Crystal record: Nb2Ni3Al (P63/mmc)

This crystal was derived from Nb2Co3Al (P63/mmc) by replacing Co by Ni.

How was it computed?
Structure relaxed by r2SCAN in a DFT program. Relaxed separately: the hybrid HSE06 and the machine-learned potential MACE-MPA-0.

Computing times, on virtual CPUs of a shared AMD EPYC server
Method | k-points | One run
r2SCAN | 7×7×4 | 48 s on 1 CPU
r2SCAN+rVV10 | 7×7×4 | 30 s on 1 CPU
HSE06 | 7×7×4 | 44 s on 6 CPUs
MACE-MPA-0 | n/a | under 1 s on 1 CPU
One run is the wall time to compute the 12-atom cell from scratch, at fixed geometry with those k-points, plus any analysis of its bands, orbitals and charges, which differs between methods.

The properties listed below are for a state with no moment on Ni. HSE06 tends to make a metal's bands too wide and its moments too large, so a GGA is often nearer to measurement. The density of states is a broadened average over interpolated bands, and can be 20% or more from the value at the Fermi level itself.

Where are the atoms?
The crystal is hexagonal (P63/mmc). Its primitive cell in POSCAR format:
Nb2Ni3Al
1.0
4.8871 0 0
-2.4436 4.2324 0
0 0 7.7139
Al Ni Nb
2 6 4
Direct
0 0 0
0 0 0.5
0.8284 0.6569 0.25
0.1716 0.3431 0.75
0.1716 0.8284 0.75
0.8284 0.1716 0.25
0.3431 0.1716 0.25
0.6569 0.8284 0.75
0.3333 0.6667 0.0581
0.6667 0.3333 0.9419
0.6667 0.3333 0.5581
0.3333 0.6667 0.4419

What is known of its stability?
At 0 K, PBEsol in a DFT program finds it unstable, with imaginary vibration at the zone centre (down to 71i cm⁻¹).

What does the calculation predict?
Property | r2SCAN | HSE06 | MACE-MPA-0
Formation energy (eV/atom) | −0.349 | −0.264 | −0.357
Volume per atom (Å³) | 13.30 | 13.23 | 13.59
Bulk modulus (GPa) | 204 | n/a | 175
Density of states within 0.4 eV of E_F (states/eV per atom) | 1.23 | 0.89 | n/a
Shear modulus (GPa) | 100 | n/a | 74
Debye temperature from elasticity (K) | 492 | n/a | 427

It has no band gap in r2SCAN, and the states at the Fermi level are mainly Nb d and Ni d. It has none in HSE06 either.